NiRh3Al8 (Pm-3m)

This crystal was derived from PtAl2 (Fm-3m) by replacing 25% of the Pt by Ni in an ordered pattern, then replacing Pt by Rh.

How was it computed?
Our DFT code relaxed the cell in r2SCAN, with our DFT code's soft PAW datasets, plane waves to 500 eV, Gaussian smearing of 0.1 eV. A copy was also relaxed with the hybrid HSE06 (our DFT code), PBEsol (our DFT code) and the machine-learned potential PET-OMat-S.

Computing times, on virtual CPUs of a shared AMD EPYC server
Method | k-points | One run
r2SCAN (our DFT code) | 6×6×6 | 32 s on 1 CPU
PBEsol (our DFT code) | 6×6×6 | 17 s on 1 CPU
MS-B86bl (VASP) | 6×6×6 | not given
r2SCAN+rVV10 (our DFT code) | 6×6×6 | 21 s on 1 CPU
HSE06 (our DFT code) | 6×6×6 | 39 s on 6 CPUs
PET-OMat-S | n/a | under 1 s on 1 CPU
PBEsol+DMFT (w2dynamics) | 8×8×8 | not given
One run is the wall time to compute the 12-atom cell from scratch, at fixed geometry with those k-points, plus any analysis of its bands, orbitals and charges, which differs between methods. DMFT's k-points and times are for primitive cells, which can have fewer atoms, and one run covers its bands and all the iterations of its loop.

The properties listed below are for a state with no moment on Ni. HSE06 tends to make a metal's bands too wide and its moments too large, so a GGA is often nearer to measurement. The density of states is a broadened average over interpolated bands, and can be 20% or more from the value at the Fermi level itself.

What does the calculation predict?
Property | r2SCAN | HSE06 | PBEsol | PET-OMat-S
Formation energy (eV/atom) | −0.648 | −0.726 | −0.591 | −0.613
Volume per atom (Å³) | 16.13 | 16.07 | 16.05 | 16.48
Bulk modulus (GPa) | n/a | 130 | 130 | 121
Density of states within 0.4 eV of E_F (states/eV per atom) | 0.43 | 0.38 | 0.45 | n/a
Highest phonon at Γ (cm⁻¹) | 342 | 343 | 343 | 332

It has no band gap in r2SCAN, and the states at the Fermi level are mainly Al p and Rh d. It has none in HSE06 either. Dynamical mean-field theory (PBEsol+DMFT in w2dynamics; U = 8.5 eV and J = 0.93 eV on Ni d; U = 4.5 eV and J = 0.67 eV on Rh d) describes the paramagnet at 600 K. Such results depend on U and J. The paramagnet is a Fermi liquid. It has a mass enhancement of 1.0 and no large unscreened d moment.

What is known of its stability?
At 0 K, r2SCAN finds no imaginary vibration at the zone centre.

Where are the atoms?
data_NiRh3Al8
_symmetry_space_group_name_H-M 'Pm-3m'
_symmetry_Int_Tables_number 221
_cell_length_a 5.784
_cell_length_b 5.784
_cell_length_c 5.784
_cell_angle_alpha 90
_cell_angle_beta 90
_cell_angle_gamma 90
loop_
_atom_site_label
_atom_site_fract_x
_atom_site_fract_y
_atom_site_fract_z
Al1 0.2455 0.2455 0.2455
Ni1 0 0 0
Rh1 0 0.5 0.5